Relaxed structures: Ta2Ru3Si2

In Ta2Ru3Si2, one Ru atom in 12 (site 1 of 3) was replaced by Ni, Pd or Pt. All runs used one cell of 28 atoms, in which the atoms and the lattice relaxed.

Ta2Ru3Si2 (R3m), relaxed in vdW-DF2 (VASP):
{"group": "R3m", "cell": {"a": 4.34, "c": 21.325}, "sites": [["Ru", "3a", 0, 0, 0.1208], ["Ru", "3a", 0, 0, 0.6193], ["Ru", "3a", 0, 0, 0.8715], ["Si", "3a", 0, 0, 0.2522], ["Si", "3a", 0, 0, 0.7404], ["Ta", "3a", 0, 0, 0.4901], ["Ta", "3a", 0, 0, 0.9997]]}

Ta2Ru3Si2 (R3m), relaxed in r2SCAN+rVV10 (our DFT code):
{"group": "R3m", "cell": {"a": 4.227, "c": 20.621}, "sites": [["Ru", "3a", 0, 0, 0.1286], ["Ru", "3a", 0, 0, 0.3811], ["Ru", "3a", 0, 0, 0.8781], ["Si", "3a", 0, 0, 0.2588], ["Si", "3a", 0, 0, 0.7488], ["Ta", "3a", 0, 0, 0.0001], ["Ta", "3a", 0, 0, 0.5105]]}

Ta2Ru3Si2 (R3m), relaxed in HSE06 (our DFT code):
{"group": "R3m", "cell": {"a": 4.222, "c": 20.587}, "sites": [["Ru", "3a", 0, 0, 0.1287], ["Ru", "3a", 0, 0, 0.3814], ["Ru", "3a", 0, 0, 0.8779], ["Si", "3a", 0, 0, 0.259], ["Si", "3a", 0, 0, 0.7484], ["Ta", "3a", 0, 0, 0], ["Ta", "3a", 0, 0, 0.5106]]}

Ni substituting for Ru (site 1 of 3) in Ta2Ru3Si2 (R3m), 1 in 12, spin-polarized, relaxed in r2SCAN (our DFT code):
{"group": "R3m", "cell": {"a": 8.437, "c": 20.642}, "sites": [["Ni", "3a", 0, 0, 0.3805], ["Ru", "3a", 0, 0, 0.6295], ["Ru", "3a", 0, 0, 0.8804], ["Ru", "9b", 0.1668, 0.3335, 0.2146], ["Ru", "9b", 0.167, 0.334, 0.7113], ["Ru", "9b", 0.1672, 0.3344, 0.9617], ["Si", "3a", 0, 0, 0.2503], ["Si", "3a", 0, 0, 0.7576], ["Si", "9b", 0.001, 0.5005, 0.2486], ["Si", "9b", 0.1667, 0.3334, 0.0923], ["Ta", "3a", 0, 0, 0.0091], ["Ta", "3a", 0, 0, 0.4987], ["Ta", "9b", 0.001, 0.5005, 0.4997], ["Ta", "9b", 0.0065, 0.5033, 0.0111]]}

Ni substituting for Ru (site 1 of 3) in Ta2Ru3Si2 (R3m), 1 in 12, spin-polarized, relaxed in PBEsol (our DFT code):
{"group": "R3m", "cell": {"a": 8.407, "c": 20.574}, "sites": [["Ni", "3a", 0, 0, 0.3812], ["Ru", "3a", 0, 0, 0.6293], ["Ru", "3a", 0, 0, 0.8805], ["Ru", "9b", 0.1667, 0.3334, 0.2147], ["Ru", "9b", 0.1669, 0.3338, 0.7111], ["Ru", "9b", 0.167, 0.3341, 0.9615], ["Si", "3a", 0, 0, 0.2499], ["Si", "3a", 0, 0, 0.7576], ["Si", "9b", 0.0006, 0.5003, 0.7591], ["Si", "9b", 0.0011, 0.5005, 0.2483], ["Ta", "3a", 0, 0, 0.0092], ["Ta", "3a", 0, 0, 0.4991], ["Ta", "9b", 0.0012, 0.5006, 0.4995], ["Ta", "9b", 0.0071, 0.5036, 0.0115]]}

Ni substituting for Ru (site 1 of 3) in Ta2Ru3Si2 (R3m), 1 in 12, spin-polarized, relaxed in vdW-DF2 (VASP) (doubtful):
{"group": "R3m", "cell": {"a": 8.632, "c": 21.399}, "sites": [["Ni", "3a", 0, 0, 0.6143], ["Ru", "3a", 0, 0, 0.1206], ["Ru", "3a", 0, 0, 0.3707], ["Ru", "9b", 0.0004, 0.5002, 0.1192], ["Ru", "9b", 0.0007, 0.5003, 0.3725], ["Ru", "9b", 0.001, 0.5005, 0.6209], ["Si", "3a", 0, 0, 0.242], ["Si", "3a", 0, 0, 0.7511], ["Si", "9b", 0.1667, 0.3335, 0.5736], ["Si", "9b", 0.167, 0.3339, 0.0858], ["Ta", "3a", 0, 0, 0.4995], ["Ta", "3a", 0, 0, 0.9919], ["Ta", "9b", 0.1672, 0.3344, 0.8338], ["Ta", "9b", 0.1707, 0.3414, 0.3229]]}

Ni substituting for Ru (site 1 of 3) in Ta2Ru3Si2 (R3m), 1 in 12, spin-polarized, relaxed in r2SCAN+rVV10 (our DFT code):
{"group": "R3m", "cell": {"a": 8.42, "c": 20.589}, "sites": [["Ni", "3a", 0, 0, 0.3803], ["Ru", "3a", 0, 0, 0.6295], ["Ru", "3a", 0, 0, 0.8804], ["Ru", "9b", 0.1668, 0.3335, 0.2146], ["Ru", "9b", 0.167, 0.334, 0.7113], ["Ru", "9b", 0.1672, 0.3343, 0.9617], ["Si", "3a", 0, 0, 0.2502], ["Si", "3a", 0, 0, 0.7576], ["Si", "9b", 0.0011, 0.5005, 0.2485], ["Si", "9b", 0.1667, 0.3334, 0.0923], ["Ta", "3a", 0, 0, 0.0093], ["Ta", "3a", 0, 0, 0.4985], ["Ta", "9b", 0.001, 0.5005, 0.4997], ["Ta", "9b", 0.0066, 0.5033, 0.0113]]}

Pd substituting for Ru (site 1 of 3) in Ta2Ru3Si2 (R3m), 1 in 12, relaxed in r2SCAN (our DFT code):
{"group": "R3m", "cell": {"a": 8.46, "c": 20.845}, "sites": [["Pd", "3a", 0, 0, 0.6168], ["Ru", "3a", 0, 0, 0.1204], ["Ru", "3a", 0, 0, 0.3713], ["Ru", "9b", 0.0003, 0.5002, 0.6216], ["Ru", "9b", 0.1667, 0.3335, 0.4519], ["Ru", "9b", 0.1672, 0.3343, 0.7057], ["Si", "3a", 0, 0, 0.242], ["Si", "3a", 0, 0, 0.7517], ["Si", "9b", 0.0017, 0.5008, 0.7514], ["Si", "9b", 0.171, 0.3419, 0.5738], ["Ta", "3a", 0, 0, 0.4964], ["Ta", "3a", 0, 0, 0.9917], ["Ta", "9b", 0.0003, 0.5001, 0.9906], ["Ta", "9b", 0.1674, 0.3348, 0.8336]]}

Pd substituting for Ru (site 1 of 3) in Ta2Ru3Si2 (R3m), 1 in 12, relaxed in PBEsol (our DFT code):
{"group": "R3m", "cell": {"a": 8.434, "c": 20.739}, "sites": [["Pd", "3a", 0, 0, 0.6182], ["Ru", "3a", 0, 0, 0.1199], ["Ru", "3a", 0, 0, 0.3712], ["Ru", "9b", 0, 0.5, 0.6219], ["Ru", "9b", 0.1667, 0.3333, 0.4517], ["Ru", "9b", 0.167, 0.334, 0.7054], ["Si", "3a", 0, 0, 0.2417], ["Si", "3a", 0, 0, 0.7526], ["Si", "9b", 0.0016, 0.5008, 0.7518], ["Si", "9b", 0.1711, 0.3423, 0.5736], ["Ta", "3a", 0, 0, 0.4968], ["Ta", "3a", 0, 0, 0.9913], ["Ta", "9b", 0.0009, 0.5004, 0.9902], ["Ta", "9b", 0.1675, 0.335, 0.8335]]}

Pd substituting for Ru (site 1 of 3) in Ta2Ru3Si2 (R3m), 1 in 12, relaxed in vdW-DF2 (VASP):
{"group": "R3m", "cell": {"a": 8.659, "c": 21.606}, "sites": [["Pd", "3a", 0, 0, 0.3865], ["Ru", "3a", 0, 0, 0.6288], ["Ru", "3a", 0, 0, 0.8789], ["Ru", "9b", 0.0004, 0.5002, 0.8811], ["Ru", "9b", 0.0012, 0.5006, 0.6267], ["Ru", "9b", 0.167, 0.3341, 0.7129], ["Si", "3a", 0, 0, 0.2475], ["Si", "3a", 0, 0, 0.759], ["Si", "9b", 0.0094, 0.5047, 0.7606], ["Si", "9b", 0.1681, 0.3362, 0.5807], ["Ta", "3a", 0, 0, 0.0076], ["Ta", "3a", 0, 0, 0.505], ["Ta", "9b", 0.0001, 0.5001, 0.0086], ["Ta", "9b", 0.001, 0.5005, 0.4996]]}

Pd substituting for Ru (site 1 of 3) in Ta2Ru3Si2 (R3m), 1 in 12, relaxed in r2SCAN+rVV10 (our DFT code):
{"group": "R3m", "cell": {"a": 8.444, "c": 20.778}, "sites": [["Pd", "3a", 0, 0, 0.3827], ["Ru", "3a", 0, 0, 0.6288], ["Ru", "3a", 0, 0, 0.8797], ["Ru", "9b", 0, 0.5, 0.8815], ["Ru", "9b", 0.0009, 0.5005, 0.6277], ["Ru", "9b", 0.1667, 0.3335, 0.7116], ["Si", "3a", 0, 0, 0.2482], ["Si", "3a", 0, 0, 0.758], ["Si", "9b", 0.0088, 0.5044, 0.7595], ["Si", "9b", 0.1675, 0.3349, 0.5819], ["Ta", "3a", 0, 0, 0.0084], ["Ta", "3a", 0, 0, 0.5034], ["Ta", "9b", 0.0016, 0.5008, 0.4998], ["Ta", "9b", 0.1668, 0.3336, 0.343]]}

Pd substituting for Ru (site 1 of 3) in Ta2Ru3Si2 (R3m), 1 in 12, relaxed in HSE06 (our DFT code):
{"group": "R3m", "cell": {"a": 8.435, "c": 20.748}, "sites": [["Pd", "3a", 0, 0, 0.6178], ["Ru", "3a", 0, 0, 0.1197], ["Ru", "3a", 0, 0, 0.3712], ["Ru", "9b", 0.0005, 0.5002, 0.6218], ["Ru", "9b", 0.1669, 0.3337, 0.4516], ["Ru", "9b", 0.1673, 0.3346, 0.7056], ["Si", "3a", 0, 0, 0.2415], ["Si", "3a", 0, 0, 0.7526], ["Si", "9b", 0.0019, 0.5009, 0.7518], ["Si", "9b", 0.1707, 0.3414, 0.5736], ["Ta", "3a", 0, 0, 0.4963], ["Ta", "3a", 0, 0, 0.9912], ["Ta", "9b", 0.0011, 0.5006, 0.9905], ["Ta", "9b", 0.1673, 0.3347, 0.8336]]}

Pt substituting for Ru (site 1 of 3) in Ta2Ru3Si2 (R3m), 1 in 12, relaxed in r2SCAN (our DFT code):
{"group": "R3m", "cell": {"a": 8.46, "c": 20.898}, "sites": [["Pt", "3a", 0, 0, 0.3838], ["Ru", "3a", 0, 0, 0.6286], ["Ru", "3a", 0, 0, 0.8797], ["Ru", "9b", 0.0003, 0.5002, 0.8813], ["Ru", "9b", 0.0008, 0.5004, 0.6275], ["Ru", "9b", 0.167, 0.3339, 0.7119], ["Si", "3a", 0, 0, 0.247], ["Si", "3a", 0, 0, 0.758], ["Si", "9b", 0.0109, 0.5055, 0.7599], ["Si", "9b", 0.1674, 0.3348, 0.5822], ["Ta", "3a", 0, 0, 0.008], ["Ta", "3a", 0, 0, 0.5039], ["Ta", "9b", 0.0021, 0.5011, 0.4998], ["Ta", "9b", 0.1674, 0.3347, 0.3424]]}

Pt substituting for Ru (site 1 of 3) in Ta2Ru3Si2 (R3m), 1 in 12, relaxed in PBEsol (our DFT code):
{"group": "R3m", "cell": {"a": 8.44, "c": 20.759}, "sites": [["Pt", "3a", 0, 0, 0.6186], ["Ru", "3a", 0, 0, 0.1195], ["Ru", "3a", 0, 0, 0.3709], ["Ru", "9b", 0.0001, 0.5001, 0.3718], ["Ru", "9b", 0.0004, 0.5002, 0.6218], ["Ru", "9b", 0.1667, 0.3335, 0.452], ["Si", "3a", 0, 0, 0.2413], ["Si", "3a", 0, 0, 0.7543], ["Si", "9b", 0.0016, 0.5008, 0.7516], ["Si", "9b", 0.1723, 0.3446, 0.5733], ["Ta", "3a", 0, 0, 0.4967], ["Ta", "3a", 0, 0, 0.9915], ["Ta", "9b", 0.0026, 0.5013, 0.9905], ["Ta", "9b", 0.1678, 0.3356, 0.8334]]}

Pt substituting for Ru (site 1 of 3) in Ta2Ru3Si2 (R3m), 1 in 12, relaxed in vdW-DF2 (VASP):
{"group": "R3m", "cell": {"a": 8.653, "c": 21.711}, "sites": [["Pt", "3a", 0, 0, 0.6115], ["Ru", "3a", 0, 0, 0.1213], ["Ru", "3a", 0, 0, 0.371], ["Ru", "9b", 0.0015, 0.5008, 0.6202], ["Ru", "9b", 0.1671, 0.3343, 0.4522], ["Ru", "9b", 0.1673, 0.3346, 0.7073], ["Si", "3a", 0, 0, 0.2412], ["Si", "3a", 0, 0, 0.7542], ["Si", "9b", 0.0025, 0.5012, 0.7524], ["Si", "9b", 0.1728, 0.3457, 0.5722], ["Ta", "3a", 0, 0, 0.4942], ["Ta", "3a", 0, 0, 0.9931], ["Ta", "9b", 0.167, 0.3339, 0.325], ["Ta", "9b", 0.1676, 0.3352, 0.8339]]}

Pt substituting for Ru (site 1 of 3) in Ta2Ru3Si2 (R3m), 1 in 12, relaxed in r2SCAN+rVV10 (our DFT code):
{"group": "R3m", "cell": {"a": 8.444, "c": 20.831}, "sites": [["Pt", "3a", 0, 0, 0.3832], ["Ru", "3a", 0, 0, 0.6286], ["Ru", "3a", 0, 0, 0.8798], ["Ru", "9b", 0.0003, 0.5001, 0.8814], ["Ru", "9b", 0.0008, 0.5004, 0.6277], ["Ru", "9b", 0.1669, 0.3337, 0.7118], ["Si", "3a", 0, 0, 0.2468], ["Si", "3a", 0, 0, 0.7581], ["Si", "9b", 0.0109, 0.5054, 0.7599], ["Si", "9b", 0.1674, 0.3348, 0.5821], ["Ta", "3a", 0, 0, 0.0081], ["Ta", "3a", 0, 0, 0.5037], ["Ta", "9b", 0.0022, 0.5011, 0.4998], ["Ta", "9b", 0.1675, 0.3349, 0.3426]]}

Pt substituting for Ru (site 1 of 3) in Ta2Ru3Si2 (R3m), 1 in 12, relaxed in HSE06 (our DFT code):
{"group": "R3m", "cell": {"a": 8.442, "c": 20.74}, "sites": [["Pt", "3a", 0, 0, 0.3815], ["Ru", "3a", 0, 0, 0.6289], ["Ru", "3a", 0, 0, 0.881], ["Ru", "9b", 0.0001, 0.5, 0.628], ["Ru", "9b", 0.0003, 0.5001, 0.8814], ["Ru", "9b", 0.1669, 0.3337, 0.7116], ["Si", "3a", 0, 0, 0.2459], ["Si", "3a", 0, 0, 0.7589], ["Si", "9b", 0.0107, 0.5053, 0.7599], ["Si", "9b", 0.1676, 0.3351, 0.5818], ["Ta", "3a", 0, 0, 0.0088], ["Ta", "3a", 0, 0, 0.5036], ["Ta", "9b", 0.0021, 0.5011, 0.4999], ["Ta", "9b", 0.1682, 0.3364, 0.3425]]}
